Relaxed structures: ScPb2NbO6

In ScPb2NbO6, every Sc atom was replaced by Al or Bi. Each began in the structure of ScPb2NbO6, and the atoms and the lattice relaxed within its symmetry.

AlPb2NbO6 (Amm2), relaxed in r2SCAN (VASP):
{"group": "Amm2", "cell": {"a": 7.817, "b": 5.604, "c": 5.618}, "sites": [["Al", "2a", 0, 0, 0.5165], ["Nb", "2b", 0.5, 0, 0.5059], ["O", "4c", 0.2464, 0, 0.5335], ["O", "4d", 0, 0.2467, 0.7815], ["O", "4e", 0.5, 0.2445, 0.7845], ["Pb", "4c", 0.2173, 0, 0.9962]]}

AlPb2NbO6 (Amm2), relaxed in LDA (GPAW):
{"group": "Amm2", "cell": {"a": 7.724, "b": 5.527, "c": 5.541}, "sites": [["Al", "2a", 0, 0, 0.5176], ["Nb", "2b", 0.5, 0, 0.5038], ["O", "4c", 0.2472, 0, 0.5342], ["O", "4d", 0, 0.2462, 0.7807], ["O", "4e", 0.5, 0.243, 0.7858], ["Pb", "4c", 0.2181, 0, 0.9957]]}

BiPb2NbO6 (Amm2), unstable to distortion according to a learned potential, relaxed in LDA (GPAW):
{"group": "Amm2", "cell": {"a": 7.912, "b": 6.296, "c": 6.419}, "sites": [["Bi", "2a", 0, 0, 0.495], ["Nb", "2b", 0.5, 0, 0.4714], ["O", "4c", 0.2803, 0, 0.5854], ["O", "4d", 0, 0.2041, 0.8035], ["O", "4e", 0.5, 0.2307, 0.3048], ["Pb", "4c", 0.233, 0, 0.93]]}

AlPb2NbO6 (Amm2), held on the lattice of ScPb2NbO6, relaxed in r2SCAN (VASP):
{"group": "Amm2", "cell": {"a": 8.063, "b": 5.841, "c": 5.947}, "sites": [["Al", "2a", 0, 0, 0.4948], ["Nb", "2b", 0.5, 0, 0.4926], ["O", "4c", 0.2492, 0, 0.5513], ["O", "4d", 0, 0.2449, 0.8103], ["O", "4e", 0.5, 0.2454, 0.2956], ["Pb", "4c", 0.2165, 0, 0.9561]]}

AlPb2NbO6 (Amm2), held on the lattice of ScPb2NbO6, relaxed in PBEsol (VASP):
{"group": "Amm2", "cell": {"a": 8.033, "b": 5.794, "c": 5.894}, "sites": [["Al", "2a", 0, 0, 0.502], ["Nb", "2b", 0.5, 0, 0.4956], ["O", "4c", 0.25, 0, 0.5495], ["O", "4d", 0, 0.244, 0.8033], ["O", "4e", 0.5, 0.248, 0.2944], ["Pb", "4c", 0.2171, 0, 0.961]]}

AlPb2NbO6 (Amm2), held on the lattice of ScPb2NbO6, relaxed in LDA (GPAW):
{"group": "Amm2", "cell": {"a": 7.928, "b": 5.728, "c": 5.822}, "sites": [["Al", "2a", 0, 0, 0.5047], ["Nb", "2b", 0.5, 0, 0.4937], ["O", "4c", 0.2499, 0, 0.5502], ["O", "4d", 0, 0.2426, 0.802], ["O", "4e", 0.5, 0.2477, 0.2944], ["Pb", "4c", 0.2175, 0, 0.9612]]}
